Relaxed structures: LiCu3Al4O8

One point defect at a time was put into LiCu3Al4O8: O vacancy (site 1 of 4); Al interstitial. The perfect cell has 32 atoms. Its lattice was held, and the atoms relaxed.

A neutral O vacancy (site 1 of 4) in LiCu3Al4O8 (C2), 32-atom cell, relaxed in PBEsol (VASP):
31
Lattice="-5.2674 5.2674 -0.0066 5.3469 5.3469 0 5.3033 0.0436 -6.391" pbc="T T T"
Li 9.648 4.413 -6.381
Al 6.264 6.25 -6.374
Al 1.037 6.214 -6.266
O 1.13 4.416 -6.198
O 6.433 4.458 -6.153
Cu 3.212 6.73 -4.868
O 6.786 7.156 -4.947
Al 1.778 3.547 -4.789
Al 7.129 3.573 -4.762
Cu 4.165 1.57 -4.741
O 3.53 3.757 -4.64
O 3.574 9.254 -4.642
Cu 1.176 6.509 -3.696
O 6.108 4.056 -3.412
O 0.876 4.255 -3.428
Al -0.903 4.377 -3.176
Al 4.367 4.369 -3.185
Cu 1.273 1.334 -3.108
O 4.162 6.136 -3.072
O -1.004 6.164 -2.931
O -1.475 3.463 -1.776
O 3.794 3.532 -1.716
Cu 1.515 3.971 -1.628
Al 3.612 7.054 -1.643
Cu 1.468 9.198 -1.629
Al -1.654 7.048 -1.523
O 1.87 6.766 -1.399
O 1.874 1.446 -1.315
O -0.764 1.139 -0.221
O -0.825 6.367 -0.1
Li -0.953 4.227 -0.008
